Relaxed structures: SiGe

One point defect at a time was put into strained SiGe: Ge-on-Si antisite (next to 3 Ge and 1 Si); Ge vacancy (site 3 of 4); Li interstitial. The perfect cell has 32 atoms. Its lattice was held, and the atoms relaxed.

SiGe (Cm), under -2% of biaxial strain in the (11-20) plane ({110} on the underlying cubic axes), relaxed in PBEsol (GPAW):
{"group": "Cm", "cell": {"a": 6.654, "b": 3.982, "c": 12.735, "beta": 100.03}, "sites": [["Ge", "2a", 0.0024, 0.5, 0.5001], ["Ge", "2a", 0.1831, 0.5, 0.0575], ["Ge", "2a", 0.1867, 0, 0.5664], ["Ge", "2a", 0.2526, 0.5, 0.2509], ["Si", "2a", 0.0001, 0, 0.9966], ["Si", "2a", 0.2539, 0, 0.7553], ["Si", "2a", 0.4356, 0, 0.3116], ["Si", "2a", 0.4357, 0.5, 0.8116]]}

A neutral Ge-on-Si antisite (next to 3 Ge and 1 Si) in SiGe (Cm), under -2% of biaxial strain in the (11-20) plane ({110} on the underlying cubic axes), 32-atom cell, relaxed in PBEsol (GPAW):
32
Lattice="1.1592 -6.5525 -3.9816 1.1592 -6.5525 3.9816 -12.7348 -0.0003 0" pbc="T T T"
Si 1.693 -9.827 -1.991
Ge -4.003 -8.607 -1.997
Si -1.678 -8.169 -1.996
Si -7.532 -6.975 -1.991
Ge -5.211 -6.538 -1.991
Ge -11.043 -5.335 -2.018
Ge -8.665 -4.894 -1.997
Si -1.746 -3.699 -1.991
Ge -3.418 -11.884 0
Si -1.09 -11.444 0
Si -6.932 -10.247 0
Ge -4.615 -9.81 0
Ge -10.457 -8.654 0
Ge -8.083 -8.177 0
Si -1.207 -6.982 0
Ge 1.116 -6.547 0
Ge -4.589 -5.327 0
Si -2.262 -4.886 0
Si -8.121 -3.7 0
Ge -5.803 -3.263 0
Ge -11.635 -2.077 0
Ge -9.255 -1.621 0
Si -2.323 -0.423 0
Si -0.044 0 0
Si 1.693 -9.827 1.991
Ge -4.003 -8.607 1.997
Si -1.678 -8.169 1.996
Si -7.532 -6.975 1.991
Ge -5.211 -6.538 1.991
Ge -11.043 -5.335 2.018
Ge -8.665 -4.894 1.997
Si -1.746 -3.699 1.991

A neutral Ge vacancy (site 3 of 4) in SiGe (Cm), under -2% of biaxial strain in the (11-20) plane ({110} on the underlying cubic axes), 32-atom cell, relaxed in PBEsol (GPAW):
31
Lattice="1.1592 -6.5525 -3.9816 1.1592 -6.5525 3.9816 -12.7348 -0.0003 0" pbc="T T T"
Si -10.898 -9.811 -1.991
Ge -4.051 -8.639 -1.991
Si -1.69 -8.187 -1.991
Si -7.544 -6.991 -1.991
Ge -5.211 -6.515 -1.991
Ge -11.104 -5.337 -1.991
Ge -8.693 -4.891 -1.991
Si -1.95 -3.705 -1.991
Ge -3.605 -12.059 -0.219
Si -1.223 -11.48 -0.05
Ge -11.56 -2.042 -0.055
Ge -9.109 -1.527 -0.117
Si -6.962 -10.246 -0.016
Ge -4.634 -9.848 0.035
Si -1.211 -6.977 0.011
Si 1.095 -6.554 0.011
Si -8.121 -3.693 0.016
Ge -5.794 -3.296 -0.035
Si -2.37 -0.424 -0.011
Ge -10.401 -8.594 0.055
Ge -7.949 -8.079 0.117
Si -2.382 -4.927 0.05
Ge -4.764 -5.506 0.219
Si 1.568 -9.826 1.991
Ge -4.33 -8.352 1.991
Si -1.88 -8.126 1.991
Si -6.691 -6.851 1.991
Ge -10.929 -5.39 1.991
Ge -8.467 -5.02 1.991
Si -1.685 -3.699 1.991
Si 1.095 -6.554 3.97

A neutral Li interstitial in SiGe (Cm), under -2% of biaxial strain in the (11-20) plane ({110} on the underlying cubic axes), 32-atom cell, relaxed in PBEsol (GPAW):
33
Lattice="1.1592 -6.5525 -3.9816 1.1592 -6.5525 3.9816 -12.7348 -0.0003 0" pbc="T T T"
Ge -3.984 -8.601 -1.991
Si -1.665 -8.149 -1.991
Si -7.529 -6.969 -1.991
Ge -5.202 -6.549 -1.991
Ge -11.06 -5.363 -1.991
Ge -8.676 -4.901 -1.991
Si -1.681 -3.715 -1.991
Si 2.279 -13.094 -0.004
Ge -3.424 -11.87 0.01
Si -1.056 -11.402 0.032
Si -6.955 -10.252 0.005
Ge -4.633 -9.803 -0.011
Ge -10.494 -8.628 -0.012
Ge -8.107 -8.184 -0.018
Si -1.155 -6.98 -0.002
Si 1.12 -6.542 0.004
Ge -4.583 -5.317 -0.01
Si -2.215 -4.85 -0.032
Si -8.114 -3.699 -0.005
Ge -5.792 -3.251 0.011
Ge -11.653 -2.075 0.012
Ge -9.266 -1.632 0.018
Si -2.314 -0.428 0.002
Si -10.992 -9.817 1.991
Ge -3.996 -8.617 1.991
Si -1.615 -8.22 1.991
Si -7.613 -6.995 1.991
Ge -5.307 -6.557 1.991
Li -2.883 -6.116 1.991
Ge -11.068 -5.352 1.991
Ge -8.684 -4.887 1.991
Si -1.742 -3.681 1.991
Si 0.533 -3.281 1.991
